Relaxed structures from a DFT study of Ti on Dy's site in Dy2O3 (Ia-3)

They can include metastable forms and reference structures, such as a clean host or a free molecule. Learned potentials proposed many of the starting structures, and made any amorphous part.

A periodic cell (Dy31O48Ti, atomic moments summing to 0.9 μB), relaxed in r2SCAN:
80
Lattice="0 0 -10.5989 0 10.5989 0 10.5989 0 0" pbc="T T T"
Dy 0.044 0.02 -10.561
Dy 7.948 2.304 -10.595
Dy 2.633 2.976 -10.58
Dy 5.298 5.287 -10.592
Dy 10.598 5.305 -10.592
Dy 7.955 7.613 -10.584
Dy 2.664 8.32 -10.557
Dy 5.285 10.59 -10.564
O 9.144 9.235 -9.551
O 6.794 3.923 -9.546
O 1.507 6.679 -9.544
O 3.646 1.273 -9.402
O 9.551 1.499 -9.216
O 1.041 3.807 -9.226
O 6.332 6.802 -9.221
O 4.257 9.147 -9.198
O 6.663 1.045 -9.097
O 3.925 4.221 -9.092
O 9.233 6.359 -9.088
O 1.478 9.609 -9.026
Dy 5.285 2.62 -8.262
Dy 0.042 7.972 -8.283
Ti 3.042 0.014 -7.958
Dy 2.31 5.293 -7.945
Dy 7.611 5.298 -7.945
Dy 8.299 10.594 -7.945
Dy 0.039 2.618 -7.607
Dy 5.277 7.978 -7.624
O 1.482 0.976 -6.864
O 9.233 4.228 -6.804
O 3.924 6.362 -6.8
O 6.665 9.545 -6.795
O 4.255 1.447 -6.696
O 6.332 3.785 -6.67
O 1.041 6.781 -6.665
O 9.551 9.09 -6.675
O 3.67 9.3 -6.46
O 9.146 1.354 -6.341
O 1.506 3.907 -6.347
O 6.793 6.666 -6.342
Dy 2.665 2.269 -5.331
Dy 7.956 2.974 -5.305
Dy 0.001 5.285 -5.298
Dy 5.298 5.302 -5.3
Dy 2.638 7.616 -5.316
Dy 7.948 8.285 -5.297
Dy 0.046 10.566 -5.331
Dy 5.274 10.589 -5.333
O 6.784 1.355 -4.272
O 3.803 3.917 -4.258
O 9.108 6.666 -4.249
O 1.508 9.211 -4.231
O 1.048 1.483 -3.951
O 9.55 3.793 -3.926
O 4.248 6.806 -3.932
O 6.338 9.095 -3.924
O 3.927 1.026 -3.816
O 6.674 4.246 -3.807
O 1.372 6.338 -3.805
O 9.239 9.556 -3.813
Dy 5.295 2.639 -3
Dy 0.003 7.949 -2.978
Dy 2.991 5.295 -2.647
Dy 8.289 5.294 -2.647
Dy 2.311 10.593 -2.646
Dy 7.605 10.595 -2.649
Dy 0.002 2.639 -2.314
Dy 5.293 7.948 -2.294
O 9.239 1.033 -1.481
O 1.376 4.246 -1.482
O 6.673 6.343 -1.486
O 3.928 9.563 -1.476
O 6.339 1.493 -1.368
O 4.248 3.781 -1.36
O 9.549 6.796 -1.365
O 1.048 9.107 -1.34
O 1.511 1.376 -1.057
O 9.108 3.922 -1.043
O 3.804 6.672 -1.032
O 6.781 9.235 -1.018

A periodic cell (Dy31O48Ti, charge -1, atomic moments summing to 1.5 μB), relaxed in r2SCAN:
80
Lattice="0 0 -10.5989 0 10.5989 0 10.5989 0 0" pbc="T T T"
Dy 7.993 2.269 -10.567
Dy 2.634 2.963 -10.565
Dy 5.325 5.281 -10.567
Dy 7.968 7.623 -10.582
Dy 5.285 10.575 -10.573
Ti 10.593 10.587 -10.58
O 9.182 9.275 -9.602
O 3.822 1.361 -9.525
O 6.831 3.901 -9.51
O 1.526 6.692 -9.463
O 9.634 1.405 -9.257
O 1.055 3.825 -9.215
O 6.367 6.793 -9.197
O 4.222 9.076 -9.224
O 1.323 9.614 -9.168
O 6.694 1.02 -9.082
O 3.944 4.234 -9.062
O 9.25 6.369 -9.096
Dy 5.317 2.635 -8.263
Dy 0.02 7.973 -8.302
Dy 2.969 10.578 -7.962
Dy 8.332 10.569 -7.959
Dy 2.316 5.292 -7.919
Dy 7.63 5.302 -7.933
Dy 0.021 2.618 -7.623
Dy 5.291 7.943 -7.597
O 1.378 1.022 -6.762
O 9.228 4.214 -6.805
O 3.934 6.337 -6.761
O 6.68 9.54 -6.78
O 1.039 6.795 -6.66
O 9.562 9.09 -6.658
O 4.252 1.484 -6.648
O 6.345 3.8 -6.642
O 9.113 1.35 -6.349
O 1.494 3.898 -6.34
O 6.8 6.662 -6.314
O 3.795 9.221 -6.332
Dy 2.652 2.305 -5.263
Dy 7.953 2.967 -5.287
Dy 5.289 5.29 -5.257
Dy 10.592 5.277 -5.298
Dy 2.643 7.591 -5.272
Dy 7.964 8.278 -5.263
Dy 0.003 10.573 -5.262
Dy 5.298 10.583 -5.271
O 6.806 1.352 -4.223
O 3.789 3.934 -4.211
O 9.121 6.657 -4.225
O 1.506 9.208 -4.193
O 1.034 1.485 -3.895
O 9.546 3.768 -3.912
O 1.375 6.28 -3.879
O 4.251 6.797 -3.886
O 6.355 9.091 -3.897
O 3.918 1.04 -3.766
O 6.67 4.235 -3.782
O 9.244 9.533 -3.774
Dy 5.29 2.649 -2.957
Dy 0.075 7.885 -2.893
Dy 2.255 0.022 -2.588
Dy 8.294 5.276 -2.628
Dy 7.64 10.573 -2.602
Dy 2.937 5.373 -2.548
Dy 5.294 7.938 -2.266
Dy 10.579 2.601 -2.246
O 1.383 4.157 -1.49
O 6.683 6.331 -1.475
O 3.887 9.555 -1.478
O 9.259 0.972 -1.392
O 9.482 6.787 -1.364
O 6.364 1.487 -1.343
O 4.251 3.795 -1.335
O 0.864 9.307 -1.285
O 9.122 3.915 -1.019
O 3.902 6.676 -0.957
O 6.778 9.219 -1.015
O 1.425 1.341 -0.945
Dy 0.091 5.376 -0.058
Dy 2.539 8.268 -0.073

A periodic cell (Dy63O96Ti, charge +1), relaxed in r2SCAN:
160
Lattice="-10.5989 -10.5989 0 -10.5989 0 -10.5989 0 -10.5989 -10.5989" pbc="T T T"
O -11.947 -11.875 -20.347
O -14.841 -14.387 -19.835
O -17.279 -16.949 -19.702
Dy -13.581 -15.886 -18.551
Dy -12.855 -10.625 -18.585
Dy -15.899 -13.246 -18.208
Dy -10.563 -7.959 -18.215
O -17.274 -14.849 -17.388
O -14.507 -11.637 -17.416
O -9.221 -9.559 -17.379
O -16.948 -19.702 -17.279
O -14.848 -17.388 -17.274
O -11.639 -12.096 -17.317
O -14.405 -14.524 -16.951
O -12.099 -9.233 -17.01
O -19.702 -17.279 -16.948
Dy -13.245 -18.208 -15.899
Dy -15.896 -15.896 -15.896
Dy -18.551 -13.582 -15.886
Dy -13.251 -12.909 -15.91
Dy -10.6 -10.598 -15.898
Dy -7.945 -8.292 -15.885
O -12.102 -14.534 -14.855
O -9.114 -11.971 -14.857
O -14.399 -9.233 -14.855
O -14.386 -19.835 -14.841
O -17.388 -17.274 -14.848
O -11.636 -17.417 -14.507
O -16.95 -14.405 -14.524
O -14.856 -12.102 -14.533
O -9.561 -9.107 -14.527
O -11.644 -6.801 -14.532
O -14.524 -16.951 -14.405
O -9.232 -14.856 -14.399
O -19.835 -14.842 -14.386
O -11.975 -11.646 -14.421
O -6.665 -9.554 -14.398
Dy -15.886 -18.551 -13.581
Dy -10.605 -13.251 -13.591
Dy -12.909 -15.91 -13.25
Dy -13.591 -10.605 -13.251
Dy -12.906 -5.312 -13.252
Dy -18.208 -15.899 -13.245
Dy -8.295 -10.599 -13.248
Dy -2.979 -10.633 -13.237
Dy -10.624 -18.585 -12.855
Dy -15.91 -13.251 -12.908
Dy -5.312 -13.252 -12.906
Dy -10.599 -7.95 -12.902
O -9.233 -17.01 -12.099
O -14.534 -14.856 -12.101
O -17.317 -11.639 -12.096
O -6.671 -11.636 -12.091
O -11.973 -9.557 -12.096
O -9.227 -6.341 -12.084
O -11.646 -14.421 -11.975
O -9.556 -12.097 -11.973
O -14.856 -9.114 -11.97
O -4.189 -9.098 -11.964
O -6.342 -6.798 -11.965
O -11.64 -3.819 -11.975
O -11.874 -20.351 -11.943
O -20.346 -11.948 -11.876
O -12.096 -17.318 -11.639
O -17.417 -14.507 -11.636
O -6.8 -14.532 -11.644
O -14.421 -11.975 -11.646
O -3.819 -11.975 -11.639
O -9.101 -9.226 -11.641
O -12.091 -6.671 -11.636
Ti -10.595 -21.187 -10.591
Dy -7.959 -18.216 -10.564
Dy -10.598 -15.898 -10.6
Dy -13.251 -13.591 -10.604
Dy -18.587 -12.854 -10.624
Dy -7.949 -12.903 -10.598
Dy -15.898 -10.6 -10.598
Dy -10.599 -10.6 -10.598
Dy -5.3 -10.598 -10.6
Dy -13.248 -8.295 -10.599
Dy -2.614 -8.343 -10.576
Dy -7.947 -7.607 -10.593
Dy -10.6 -5.3 -10.598
Dy -5.3 -5.299 -10.598
Dy -13.236 -2.978 -10.631
O -9.107 -14.527 -9.561
O -12.097 -11.973 -9.556
O -17.379 -9.222 -9.559
O -6.776 -9.223 -9.551
O -14.398 -6.666 -9.554
O -3.781 -6.691 -9.562
O -9.102 -3.879 -9.558
O -0.837 -9.257 -9.327
O -9.325 -0.842 -9.254
O -9.559 -17.38 -9.222
O -14.856 -14.399 -9.232
O -17.009 -12.099 -9.233
O -6.34 -12.084 -9.227
O -11.641 -9.102 -9.225
O -9.551 -6.777 -9.223
O -11.97 -14.857 -9.114
O -9.225 -11.642 -9.101
O -14.527 -9.562 -9.106
O -3.878 -9.558 -9.102
O -6.664 -6.342 -9.095
O -11.964 -4.19 -9.098
Dy -10.599 -13.249 -8.294
Dy -15.885 -7.945 -8.292
Dy -5.287 -7.947 -8.289
Dy -10.576 -2.611 -8.344
Dy -18.217 -10.565 -7.96
Dy -2.99 -5.299 -7.952
Dy -8.292 -15.886 -7.945
Dy -12.903 -10.599 -7.949
Dy -7.607 -10.593 -7.946
Dy -8.29 -5.287 -7.947
Dy -10.593 -7.947 -7.607
Dy -5.312 -2.646 -7.616
O -14.532 -11.644 -6.799
O -9.223 -9.552 -6.776
O -1.363 -6.355 -6.81
O -11.965 -6.342 -6.799
O -6.674 -4.247 -6.793
O -9.554 -14.399 -6.665
O -11.636 -12.091 -6.67
O -6.342 -9.097 -6.663
O -4.247 -6.793 -6.673
O -9.562 -3.781 -6.691
O -6.81 -1.363 -6.355
O -6.798 -11.966 -6.342
O -12.084 -9.227 -6.34
O -9.096 -6.664 -6.341
O -3.81 -3.924 -6.349
Dy -13.252 -12.906 -5.312
Dy -10.598 -10.6 -5.299
Dy -5.3 -10.599 -5.298
Dy -7.947 -8.29 -5.286
Dy -2.646 -7.617 -5.312
Dy -10.599 -5.299 -5.3
Dy -5.302 -5.302 -5.301
Dy -0.001 -5.299 -5.297
Dy -7.952 -2.99 -5.299
Dy -5.298 0 -5.299
O -9.098 -11.964 -4.191
O -6.793 -6.674 -4.247
O -1.496 -3.919 -4.248
O -9.558 -9.103 -3.877
O -6.349 -3.81 -3.924
O -4.248 -1.496 -3.919
O -11.975 -11.639 -3.817
O -6.691 -9.562 -3.781
O -3.924 -6.35 -3.81
Dy -10.631 -13.236 -2.977
Dy -5.299 -7.953 -2.99
Dy -8.345 -10.578 -2.611
Dy -7.616 -5.312 -2.646
O -3.919 -4.248 -1.496
O -6.355 -6.811 -1.363
O -9.257 -9.326 -0.838
Dy -5.298 -5.298 0

A periodic cell (Dy63O96Ti, charge -1, atomic moments summing to 1.7 μB), relaxed in r2SCAN:
160
Lattice="-10.5989 -10.5989 0 -10.5989 0 -10.5989 0 -10.5989 -10.5989" pbc="T T T"
O -12.078 -11.968 -20.149
O -14.849 -14.394 -19.828
O -17.268 -16.942 -19.695
Dy -13.587 -15.894 -18.555
Dy -12.877 -10.605 -18.582
Dy -15.896 -13.247 -18.204
Dy -10.593 -7.976 -18.232
O -17.268 -14.852 -17.39
O -14.525 -11.647 -17.394
O -9.223 -9.553 -17.372
O -16.941 -19.695 -17.268
O -14.852 -17.39 -17.268
O -11.637 -12.095 -17.259
O -19.693 -17.268 -16.94
O -14.397 -14.525 -16.945
O -12.088 -9.227 -16.938
Dy -13.246 -18.205 -15.895
Dy -15.895 -15.895 -15.895
Dy -18.555 -13.587 -15.894
Dy -13.248 -12.901 -15.901
Dy -10.599 -10.597 -15.899
Dy -7.946 -8.291 -15.897
O -17.388 -17.268 -14.85
O -12.094 -14.525 -14.853
O -14.4 -9.229 -14.853
O -14.394 -19.827 -14.848
O -9.102 -11.973 -14.848
O -11.646 -17.395 -14.526
O -16.944 -14.398 -14.525
O -14.855 -12.094 -14.523
O -9.551 -9.102 -14.518
O -11.641 -6.798 -14.525
O -14.525 -16.945 -14.398
O -9.229 -14.853 -14.399
O -19.828 -14.849 -14.394
O -11.972 -11.643 -14.397
O -6.671 -9.557 -14.398
Dy -15.892 -18.556 -13.586
Dy -10.601 -13.249 -13.591
Dy -18.204 -15.894 -13.245
Dy -12.9 -15.905 -13.245
Dy -13.591 -10.601 -13.248
Dy -8.293 -10.6 -13.247
Dy -2.959 -10.602 -13.221
Dy -12.908 -5.299 -13.249
Dy -10.601 -18.583 -12.881
Dy -15.904 -13.247 -12.898
Dy -5.299 -13.249 -12.907
Dy -10.598 -7.95 -12.904
O -11.963 -20.148 -12.086
O -9.226 -16.937 -12.087
O -14.525 -14.855 -12.093
O -17.263 -11.632 -12.095
O -6.68 -11.647 -12.095
O -11.969 -9.558 -12.095
O -9.225 -6.348 -12.096
O -11.643 -14.399 -11.971
O -20.162 -12.076 -11.97
O -9.558 -12.096 -11.969
O -14.848 -9.101 -11.973
O -4.257 -9.112 -11.969
O -6.344 -6.797 -11.969
O -11.644 -3.822 -11.976
O -12.093 -17.265 -11.636
O -17.397 -14.522 -11.643
O -6.798 -14.526 -11.64
O -14.398 -11.972 -11.643
O -3.824 -11.975 -11.645
O -9.102 -9.228 -11.64
O -12.095 -6.679 -11.646
Dy -7.977 -18.237 -10.595
Dy -10.597 -15.901 -10.599
Dy -13.248 -13.592 -10.6
Dy -18.589 -12.868 -10.604
Dy -7.951 -12.905 -10.598
Dy -15.898 -10.598 -10.596
Dy -10.599 -10.599 -10.598
Dy -5.299 -10.6 -10.601
Dy -13.247 -8.293 -10.6
Dy -2.608 -8.329 -10.593
Dy -7.949 -7.605 -10.597
Dy -10.601 -5.297 -10.599
Dy -5.299 -5.3 -10.598
Dy -13.221 -2.961 -10.603
O -9.103 -14.519 -9.551
O -12.095 -11.97 -9.558
O -17.374 -9.223 -9.553
O -6.8 -9.226 -9.555
O -14.4 -6.672 -9.557
O -3.8 -6.676 -9.554
O -9.104 -3.933 -9.562
O -9.554 -17.376 -9.222
O -14.853 -14.401 -9.228
O -16.94 -12.086 -9.228
O -6.349 -12.097 -9.225
O -11.639 -9.102 -9.228
O -1.035 -9.122 -9.228
O -9.555 -6.798 -9.226
O -11.973 -14.85 -9.102
O -9.228 -11.641 -9.102
O -14.518 -9.551 -9.102
O -3.935 -9.566 -9.103
O -6.673 -6.344 -9.103
O -11.971 -4.26 -9.111
O -9.234 -1.05 -9.111
Dy -10.6 -13.248 -8.293
Dy -5.293 -7.952 -8.299
Dy -15.898 -7.949 -8.29
Dy -10.596 -2.615 -8.317
Dy -18.239 -10.595 -7.976
Dy -12.905 -10.598 -7.95
Dy -8.297 -5.293 -7.952
Dy -2.993 -5.304 -7.952
Dy -8.29 -15.899 -7.949
Dy -7.606 -10.597 -7.949
Dy -10.597 -7.949 -7.606
Dy -5.305 -2.642 -7.612
O -14.526 -11.641 -6.798
O -9.226 -9.555 -6.801
O -11.969 -6.344 -6.798
O -1.369 -6.349 -6.803
O -6.673 -4.253 -6.799
O -9.557 -14.4 -6.672
O -11.646 -12.095 -6.679
O -6.342 -9.105 -6.674
O -4.253 -6.8 -6.673
O -9.552 -3.803 -6.671
O -6.798 -11.969 -6.344
O -12.096 -9.225 -6.349
O -9.104 -6.673 -6.344
O -3.809 -3.93 -6.347
O -6.803 -1.37 -6.349
Dy -13.251 -12.907 -5.301
Dy -10.598 -10.6 -5.299
Dy -5.299 -10.599 -5.298
Dy -7.949 -8.297 -5.296
Dy -2.643 -7.61 -5.303
Dy -10.598 -5.3 -5.299
Dy -5.303 -5.302 -5.302
Dy 0.001 -5.3 -5.298
Dy -7.951 -2.993 -5.302
Dy -5.299 0 -5.299
O -9.11 -11.97 -4.26
O -6.8 -6.673 -4.253
O -1.504 -3.93 -4.257
O -9.561 -9.102 -3.938
O -6.346 -3.808 -3.929
O -4.255 -1.503 -3.929
O -11.975 -11.645 -3.826
O -6.673 -9.551 -3.803
O -3.93 -6.345 -3.808
Dy -10.605 -13.222 -2.966
Dy -5.302 -7.95 -2.993
Dy -8.321 -10.593 -2.616
Dy -7.61 -5.303 -2.642
O -3.93 -4.256 -1.502
O -6.349 -6.804 -1.369
O -9.119 -9.229 -1.049
Dy -5.3 -5.3 0.001
Ti 0 0 0.001

A periodic cell (Dy63O96Ti, atomic moments summing to 0.9 μB), relaxed in r2SCAN:
160
Lattice="-10.5989 -10.5989 0 -10.5989 0 -10.5989 0 -10.5989 -10.5989" pbc="T T T"
O -11.999 -11.911 -20.244
O -14.842 -14.387 -19.833
O -17.279 -16.95 -19.705
Dy -13.585 -15.886 -18.552
Dy -12.866 -10.616 -18.585
Dy -15.899 -13.246 -18.208
Dy -10.585 -7.972 -18.233
O -17.273 -14.85 -17.391
O -14.517 -11.643 -17.408
O -9.227 -9.557 -17.385
O -16.949 -19.705 -17.279
O -14.85 -17.391 -17.274
O -11.638 -12.097 -17.293
O -12.096 -9.23 -16.977
O -19.704 -17.278 -16.949
O -14.404 -14.525 -16.946
Dy -13.246 -18.208 -15.899
Dy -15.899 -15.9 -15.9
Dy -18.552 -13.586 -15.887
Dy -13.249 -12.904 -15.91
Dy -10.602 -10.598 -15.901
Dy -7.947 -8.292 -15.898
O -17.391 -17.273 -14.85
O -12.1 -14.53 -14.855
O -9.107 -11.97 -14.854
O -14.399 -9.229 -14.855
O -14.387 -19.833 -14.842
O -11.643 -17.409 -14.517
O -16.946 -14.405 -14.525
O -14.855 -12.1 -14.53
O -9.556 -9.104 -14.526
O -11.644 -6.798 -14.53
O -14.525 -16.946 -14.405
O -9.229 -14.856 -14.399
O -19.833 -14.842 -14.387
O -11.975 -11.644 -14.41
O -6.668 -9.554 -14.399
Dy -15.886 -18.552 -13.586
Dy -10.603 -13.25 -13.595
Dy -12.906 -5.3 -13.251
Dy -18.207 -15.899 -13.247
Dy -12.904 -15.909 -13.249
Dy -13.595 -10.603 -13.25
Dy -8.293 -10.599 -13.248
Dy -2.964 -10.613 -13.225
Dy -10.617 -18.586 -12.866
Dy -5.3 -13.251 -12.906
Dy -15.909 -13.249 -12.905
Dy -10.599 -7.949 -12.905
O -9.23 -16.98 -12.095
O -14.529 -14.856 -12.1
O -17.291 -11.638 -12.098
O -6.672 -11.642 -12.094
O -11.972 -9.557 -12.096
O -9.228 -6.343 -12.09
O -11.912 -20.243 -11.998
O -11.644 -14.41 -11.975
O -9.557 -12.097 -11.972
O -14.854 -9.107 -11.97
O -4.219 -9.103 -11.967
O -6.342 -6.799 -11.969
O -11.641 -3.813 -11.971
O -20.239 -12.005 -11.917
O -12.097 -17.293 -11.638
O -17.408 -14.517 -11.644
O -6.798 -14.53 -11.644
O -14.41 -11.976 -11.644
O -3.813 -11.971 -11.64
O -9.101 -9.225 -11.641
O -12.094 -6.672 -11.642
Dy -7.973 -18.234 -10.585
Dy -10.598 -15.901 -10.602
Dy -13.249 -13.595 -10.602
Dy -18.586 -12.866 -10.618
Dy -7.949 -12.905 -10.599
Dy -15.9 -10.603 -10.598
Dy -10.599 -10.599 -10.599
Dy -5.297 -10.595 -10.6
Dy -13.248 -8.293 -10.599
Dy -2.613 -8.331 -10.58
Dy -7.949 -7.603 -10.595
Dy -10.6 -5.296 -10.595
Dy -5.3 -5.299 -10.599
Dy -13.225 -2.964 -10.613
O -9.104 -14.526 -9.556
O -12.096 -11.972 -9.557
O -17.384 -9.227 -9.557
O -6.788 -9.222 -9.554
O -14.399 -6.668 -9.554
O -3.79 -6.681 -9.554
O -9.101 -3.905 -9.559
O -0.959 -9.194 -9.281
O -9.557 -17.385 -9.227
O -14.856 -14.399 -9.229
O -16.979 -12.095 -9.23
O -6.344 -12.09 -9.228
O -11.641 -9.101 -9.225
O -9.554 -6.787 -9.223
O -9.285 -0.955 -9.199
O -11.97 -14.854 -9.107
O -9.225 -11.641 -9.101
O -14.525 -9.556 -9.104
O -3.907 -9.56 -9.1
O -6.669 -6.342 -9.098
O -11.967 -4.218 -9.102
Dy -10.599 -13.249 -8.293
Dy -15.898 -7.947 -8.292
Dy -5.289 -7.949 -8.293
Dy -10.58 -2.612 -8.331
Dy -18.234 -10.584 -7.973
Dy -2.99 -5.299 -7.951
Dy -8.292 -15.898 -7.947
Dy -12.904 -10.599 -7.949
Dy -7.603 -10.595 -7.948
Dy -8.293 -5.289 -7.949
Dy -10.595 -7.948 -7.603
Dy -5.312 -2.646 -7.612
O -14.53 -11.644 -6.798
O -9.223 -9.554 -6.788
O -1.365 -6.355 -6.81
O -11.969 -6.342 -6.799
O -6.673 -4.252 -6.793
O -9.554 -14.4 -6.668
O -11.642 -12.094 -6.672
O -6.343 -9.098 -6.668
O -4.252 -6.793 -6.673
O -9.555 -3.79 -6.681
O -6.811 -1.365 -6.356
O -6.799 -11.97 -6.343
O -12.09 -9.228 -6.344
O -9.098 -6.668 -6.342
O -3.807 -3.924 -6.348
Dy -13.251 -12.906 -5.3
Dy -10.595 -10.6 -5.297
Dy -5.3 -10.599 -5.299
Dy -7.949 -8.294 -5.288
Dy -2.646 -7.612 -5.311
Dy -10.599 -5.3 -5.299
Dy -5.298 -5.298 -5.298
Dy 0 -5.299 -5.299
Dy -7.952 -2.99 -5.299
Dy -5.299 0 -5.299
O -6.793 -6.673 -4.252
O -9.102 -11.967 -4.221
O -1.494 -3.92 -4.249
O -9.56 -9.101 -3.905
O -6.348 -3.807 -3.924
O -4.248 -1.493 -3.919
O -11.971 -11.64 -3.813
O -6.681 -9.555 -3.79
O -3.925 -6.348 -3.806
Dy -10.612 -13.225 -2.965
Dy -5.299 -7.952 -2.99
Dy -8.332 -10.582 -2.612
Dy -7.612 -5.311 -2.646
O -3.919 -4.248 -1.493
O -6.356 -6.811 -1.365
O -9.199 -9.286 -0.954
Dy -5.299 -5.3 0
Ti -0.001 0 0

A periodic cell (Dy31O48Ti, charge +1), relaxed in HSE06:
80
Lattice="0 0 -10.5989 0 10.5989 0 10.5989 0 0" pbc="T T T"
Ti 0.002 0.015 -10.593
Dy 7.992 2.252 -10.573
Dy 2.636 2.973 -10.564
O 9.262 9.333 -9.764
O 3.832 1.377 -9.561
O 6.826 3.914 -9.564
O 1.495 6.718 -9.569
O 9.774 1.328 -9.341
O 1.261 9.77 -9.27
O 1.04 3.832 -9.224
O 6.355 6.817 -9.247
O 4.184 9.106 -9.241
O 6.719 1.034 -9.105
O 3.921 4.247 -9.103
O 9.238 6.411 -9.108
Dy 5.321 2.655 -8.291
Dy 0.027 7.995 -8.35
Dy 2.971 0.038 -7.965
Dy 7.621 5.315 -7.958
Dy 8.343 10.565 -7.996
Dy 2.308 5.323 -7.945
Dy 0.038 2.638 -7.627
Dy 5.283 7.956 -7.626
O 1.376 1.042 -6.767
O 9.243 4.242 -6.82
O 3.921 6.357 -6.792
O 6.683 9.56 -6.83
O 4.247 1.498 -6.678
O 6.356 3.81 -6.68
O 1.037 6.827 -6.687
O 9.566 9.102 -6.719
O 9.104 1.36 -6.418
O 1.497 3.922 -6.354
O 6.786 6.676 -6.36
O 3.779 9.243 -6.36
Dy 5.298 -0.001 -5.301
Dy 10.597 0 -5.301
Dy 2.655 2.309 -5.278
Dy 7.954 2.976 -5.317
Dy 5.298 5.299 -5.303
Dy 10.597 5.301 -5.302
Dy 2.642 7.622 -5.286
Dy 7.942 8.287 -5.325
O 6.817 1.354 -4.245
O 3.809 3.922 -4.244
O 9.097 6.674 -4.25
O 1.493 9.239 -4.191
O 1.032 1.496 -3.881
O 9.56 3.771 -3.917
O 4.241 6.787 -3.925
O 6.351 9.098 -3.927
O 3.914 1.037 -3.774
O 6.675 4.241 -3.814
O 1.353 6.356 -3.783
O 9.221 9.555 -3.834
Dy 5.314 2.642 -2.98
Dy 10.563 7.963 -2.972
Dy 8.286 5.276 -2.658
Dy 2.25 0.027 -2.607
Dy 2.975 5.284 -2.646
Dy 7.626 10.562 -2.639
Dy 10.565 2.605 -2.256
Dy 5.274 7.943 -2.313
O 1.359 4.183 -1.498
O 6.673 6.351 -1.503
O 3.881 9.568 -1.499
O 6.412 1.495 -1.362
O 4.241 3.78 -1.358
O 9.554 6.766 -1.38
O 9.333 0.831 -1.335
O 0.839 9.262 -1.27
O 9.101 3.881 -1.035
O 3.77 6.684 -1.041
O 6.765 9.221 -1.045
O 1.327 1.26 -0.827
Dy 5.299 5.3 -0.003
Dy 10.598 5.299 -0.003
Dy 7.961 7.628 -0.038
Dy 2.602 8.345 -0.036
Dy 5.298 10.598 -0.003

A periodic cell (Dy31O48Ti, net moment 1 μB), relaxed in HSE06:
80
Lattice="0 0 -10.5989 0 10.5989 0 10.5989 0 0" pbc="T T T"
Dy 7.994 2.26 -10.578
Dy 2.627 2.966 -10.588
O 9.204 9.292 -9.67
O 3.817 1.375 -9.557
O 6.814 3.921 -9.56
O 1.497 6.694 -9.568
O 9.662 1.398 -9.29
O 1.043 3.818 -9.226
O 6.352 6.813 -9.24
O 4.216 9.104 -9.238
O 1.305 9.668 -9.209
O 6.691 1.033 -9.102
O 3.923 4.248 -9.101
O 9.234 6.382 -9.107
Dy 5.313 2.65 -8.294
Dy 0.021 7.996 -8.341
Dy 2.965 0.013 -7.973
Dy 2.306 5.315 -7.951
Dy 7.617 5.308 -7.961
Dy 8.337 10.577 -7.998
Dy 0.011 2.629 -7.634
Dy 5.289 7.958 -7.622
O 1.373 1.044 -6.783
O 9.236 4.246 -6.815
O 3.926 6.351 -6.795
O 6.677 9.557 -6.818
O 4.246 1.5 -6.677
O 6.35 3.806 -6.675
O 1.04 6.815 -6.681
O 9.564 9.1 -6.696
O 9.102 1.363 -6.382
O 1.5 3.925 -6.353
O 6.791 6.672 -6.355
O 3.785 9.237 -6.356
Dy 5.298 0 -5.302
Dy 10.598 0 -5.302
Dy 2.649 2.307 -5.286
Dy 7.957 2.98 -5.311
Dy -0.001 5.299 -5.302
Dy 5.298 5.299 -5.301
Dy 2.639 7.618 -5.294
Dy 7.947 8.291 -5.317
O 9.097 6.673 -4.252
O 6.812 1.361 -4.248
O 3.805 3.926 -4.25
O 1.494 9.235 -4.221
O 1.032 1.498 -3.907
O 9.556 3.783 -3.923
O 4.246 6.793 -3.929
O 6.349 9.099 -3.927
O 3.92 1.041 -3.786
O 6.671 4.247 -3.808
O 1.361 6.352 -3.789
O 9.223 9.554 -3.821
Dy 5.307 2.64 -2.982
Dy 10.585 7.97 -2.97
Dy 8.29 5.284 -2.653
Dy 2.259 0.022 -2.606
Dy 2.979 5.29 -2.643
Dy 7.631 10.585 -2.631
Dy 10.576 2.603 -2.263
Dy 5.284 7.948 -2.31
O 1.362 4.217 -1.497
O 6.673 6.35 -1.502
O 3.905 9.565 -1.502
O 9.292 0.93 -1.395
O 6.381 1.494 -1.366
O 4.245 3.786 -1.364
O 9.553 6.779 -1.377
O 0.936 9.199 -1.314
O 9.099 3.904 -1.036
O 3.782 6.678 -1.044
O 6.779 9.224 -1.047
O 1.393 1.306 -0.934
Dy 5.298 0 -0.003
Ti 10.596 -0.001 -0.003
Dy 5.298 5.299 -0.002
Dy 10.598 5.299 -0.002
Dy 7.969 7.632 -0.016
Dy 2.602 8.338 -0.026
